Trigonal KNaTc2Cl12 from first principles

KNaTc2Cl12 was modelled from KTcCl6 (R-3m) by replacing 50% of the K by Na in an ordered pattern.

How was it computed?
r2SCAN: meta-GGA DFT (VASP), gave the structure
PBEsol: plane-wave DFT (VASP), relaxed for itself
PET-MAD-S 1.6: machine-learned potential, relaxed for itself

Computing times, on virtual CPUs of a shared AMD EPYC server
Method | k-points | One run
r2SCAN (VASP) | 4×4×4 | not given
PBEsol (VASP) | 4×4×4 | not given
PET-MAD-S 1.6 | n/a | under 1 s on 1 CPU
PBEsol+DMFT (w2dynamics) | 6×6×6 | 25 min on 8 CPUs
One run is the wall time to compute the 16-atom cell from scratch, at fixed geometry with those k-points, plus any analysis of its bands, orbitals and charges, which differs between methods. DMFT's k-points and times are for primitive cells, which can have fewer atoms, and one run covers its bands and all the iterations of its loop.

A machine-learned potential finds that this structure, once disturbed, distorts and gains at least 15 meV per atom. The density of states is a broadened average over interpolated bands, and can be 20% or more from the value at the Fermi level itself.

What does the calculation predict?
Property | r2SCAN | PBEsol | PET-MAD-S 1.6
Formation energy (eV/atom) | −1.043 | −0.920 | −1.081
Volume per atom (Å³) | 25.44 | 24.42 | 25.76
Bulk modulus (GPa) | n/a | n/a | 13
Density of states within 0.4 eV of E_F (states/eV per atom) | 0.87 | 0.82 | n/a

It has no band gap in r2SCAN, and the states at the Fermi level are mainly Tc d and Cl p. The hybrid HSE06 in the program VASP has no result, as it failed a test of convergence. Dynamical mean-field theory (PBEsol+DMFT in w2dynamics; U = 4.2 eV and J = 0.58 eV on Tc d; a static U of 4 eV on Cl p) describes the paramagnet at 600 K. Such results depend on U and J, and some true Mott insulators stay metals. The paramagnet is a metal whose quasiparticles are damped, so its mass enhancement is rough. It has a mass enhancement of 2.7 and unscreened d moments of up to 1.8 μB.

What is known of its stability?
At 0 K, PET-MAD-S 1.6 finds a vibration that is very soft or unstable.

Where are the atoms?
The crystal is trigonal (R-3m). Its primitive cell in extended XYZ format, in Å:
16
Lattice="5.3012 0 5.5738 -2.6506 -4.591 5.5738 2.6506 -4.591 -5.5738" pbc="T T T"
Cl 4.53 -4.591 -0.472
Cl -0.78 -4.591 3.15
Cl 6.081 -4.591 2.424
Cl 0.771 -4.591 6.046
Cl 1.711 -2.963 -0.472
Cl 4.366 -7.562 3.15
Cl 0.935 -1.62 2.424
Cl 3.59 -6.219 6.046
Cl 1.711 -6.219 -0.472
Cl 4.366 -1.62 3.15
Cl 0.935 -7.562 2.424
Cl 3.59 -2.963 6.046
Na 0 0 0
K 2.651 -4.591 2.787
Tc 2.651 -4.591 -1.777
Tc 2.651 -4.591 7.351